Relaxed structures: PbGePAs

In PbGePAs, every P atom was replaced by Sb or Bi. Each began in the structure of PbGePAs, and the atoms and the lattice relaxed within its symmetry.

PbGePAs (R3m), unstable to distortion according to a learned potential, relaxed in rev-vdW-DF2 (VASP):
{"group": "R3m", "cell": {"a": 3.949, "c": 26.308}, "sites": [["As", "3a", 0, 0, 0.8594], ["Ge", "3a", 0, 0, 0.4843], ["P", "3a", 0, 0, 0.3967], ["Pb", "3a", 0, 0, 0.0096]]}

PbGePAs (R3m), unstable to distortion according to a learned potential, relaxed in LDA (SIESTA):
{"group": "R3m", "cell": {"a": 3.907, "c": 25.618}, "sites": [["As", "3a", 0, 0, 0.1388], ["Ge", "3a", 0, 0, 0.5147], ["P", "3a", 0, 0, 0.6042], ["Pb", "3a", 0, 0, 0.9923]]}

PbGeSbAs (R3m), unstable to distortion according to a learned potential, relaxed in LDA (SIESTA):
{"group": "R3m", "cell": {"a": 3.574, "c": 29.241}, "sites": [["As", "3a", 0, 0, 0.8737], ["Ge", "3a", 0, 0, 0.4977], ["Pb", "3a", 0, 0, 0.9733], ["Sb", "3a", 0, 0, 0.4053]]}

PbGeBiAs (R3m), unstable to distortion according to a learned potential, relaxed in LDA (SIESTA):
{"group": "R3m", "cell": {"a": 3.607, "c": 29.619}, "sites": [["As", "3a", 0, 0, 0.8742], ["Bi", "3a", 0, 0, 0.4042], ["Ge", "3a", 0, 0, 0.4992], ["Pb", "3a", 0, 0, 0.9723]]}
